Magnetic moments of Er2Mn3Sb3O14 (C2/m)

The starting structure is Materials Project mp-1225740.

Method
VASP relaxed the atoms and the lattice in PBE+U, with PBE PAW potentials (O, Mn_pv, Sb, Er_3), a 520 eV cutoff, Gaussian smearing of 0.05 eV, U = 3.9 eV on Mn d and 4×4×4 k-points along the computed cell's own vectors. r2SCAN was run once at that geometry, with no U, from the same starting spins. The spins are collinear and spin–orbit coupling is left out, so no moment has an orbital part. An atom's moment is the part within a sphere round it, so the atoms' moments needn't add up to the cell's. In a test, such moments on V to Ni lay typically 0.2 to 0.4 μB from measured ordered moments. In a test, a search of spin orders like the one below ended with antiparallel spins for three in four known antiferromagnets, and with parallel ones for seven in eight ferromagnets.

Computing times, on virtual CPUs of a shared Intel Xeon server
Method | k-points | Work | Runs | Total CPU time
PBE+U (VASP) | 4×4×4 | 1 cell of 22 atoms, relaxed | 6 | 2.6 h
r2SCAN (VASP) | 4×4×4 | 1 cell of 22 atoms, fixed geometry | 1 | 53 min
A total includes any relaxation, mostly from another method's geometry, and further runs for band edges, spin states, other properties or references, whose cells and meshes can differ.

The 4f electrons of Er are frozen in the core, as in Er³⁺, so no computed moment includes theirs. By Hund's rules the free ion has 9 μB, from spin and orbit together, and a crystal's field can lower that. The PBE+U formation energy is against the pure elements, each relaxed by the same method but with no U on Mn. It includes the fitted corrections of Wang et al. (2021) that the Materials Project uses: −0.687 eV for each O and −1.668 eV for each Mn. In a test on known compounds, such values lay typically 0.05 eV per atom from measured enthalpies, and over 0.18 in one case of ten. It doesn't show whether the crystal is stable against other compounds.

Structure
The crystal is monoclinic, C2/m (No. 12), with a = 12.286 Å, b = 7.327 Å, c = 7.254 Å, β = 123.8°. These and the sites are of the conventional cell, and the computed one has 22 atoms.

Element | Site | Position | Spin moment in PBE+U, without the 4f electrons of Er (μB) | Spin moment in r2SCAN, without the 4f electrons of Er (μB)
O | 4i | 0.1199, 0, 0.3727 | 0.00 | 0.00
O | 4i | 0.8292, 0, 0.0643 | 0.00 | 0.00
O | 4i | 0.5938, 0, 0.3552 | 0.04 | 0.05
O | 8j | 0.1292, 0.3028, 0.0921 | −0.04 | −0.03
O | 8j | 0.3762, 0.2075, 0.3265 | 0.01 | 0.02
Mn | 2c | 0, 0, 1/2 | 4.64 | 4.57
Mn | 2a | 0, 0, 0 | −4.66 | −4.59
Mn | 2b | 0, 1/2, 0 | 3.85 | 3.74
Sb | 4e | 1/4, 1/4, 0 | 0.01 | 0.01
Sb | 2d | 0, 1/2, 1/2 | 0.01 | 0.01
Er | 4f | 1/4, 1/4, 1/2 | 0.01 | 0.01

Results
Net spin moment of the 22-atom cell, without the 4f electrons of Er: PBE+U gives 4.00 μB, r2SCAN gives 4.00 μB
Formation energy: PBE+U gives −2.479 eV/atom
Volume: PBE+U gives 12.33 Å³ per atom

In PBE+U the state given has antiparallel spins that don't cancel, and a gap at the computed k-points. Its spins started with sizes of 5 μB on Mn. The crystal was first relaxed from a start with parallel spins, and two other patterns of signs were then tried at that geometry. The lower lay 1 meV per atom of Mn below the first state, so it was relaxed in its turn and is the one given. The first had parallel spins, with a net moment of 14.00 μB for this cell. So small a difference leaves the true order open. The relaxation kept the symmetry of the atoms and their starting spins. Any distortions of under 0.02 Å were then averaged out.